YInO3 (C2/m)

This crystal was modelled from GdGaO3 (C2/m; itself made from Ga2O3 by substitution) by replacing Ga by In, then replacing Gd by Y.

Method
We optimised the atoms and lattice with plane-wave PBE in VASP, keeping the symmetry. For comparison we relaxed it with the machine-learned potential SevenNet-0.

Computing times, on virtual CPUs of a shared server
Method | k-points | One run
PBE (VASP) | 8×4×8 | 73 s on 8 CPUs
SevenNet-0 | n/a | under 1 s on 1 CPU
One run is the wall time to compute the 10-atom cell from scratch, at fixed geometry with those k-points, plus any analysis of its bands, orbitals and charges, which differs between methods.

Structure
The crystal is monoclinic (C2/m). Its primitive cell in POSCAR format:
YInO3
1.0
0 3.4019 0
-1.6545 0 7.0335
6.1384 -1.701 -0.2719
O In Y
6 2 2
Direct
0.5197 0.7948 0.0394
0.4803 0.2052 0.9606
0.8412 0.4722 0.6824
0.1588 0.5278 0.3176
0.2153 0.1494 0.4306
0.7847 0.8506 0.5694
0.3465 0.6643 0.6929
0.6535 0.3357 0.3071
0.8684 0.1733 0.7369
0.1316 0.8267 0.2631

Y has 6 O at 2.16 to 2.51 Å; In has 6 O at 2.08 to 2.42 Å.

Properties
Band gap (eV): PBE gives 2.62
Formation energy (eV/atom): PBE gives −2.501, SevenNet-0 gives −2.515
Volume per atom (Å³): PBE gives 14.53, SevenNet-0 gives 14.63
Bulk modulus (GPa): SevenNet-0 gives 115

In PBE the gap is indirect; the valence edge is mainly O p; the conduction edge is mainly In s and O s.

Stability
At 0 K, SevenNet-0 finds no imaginary vibration in a supercell of 80 atoms.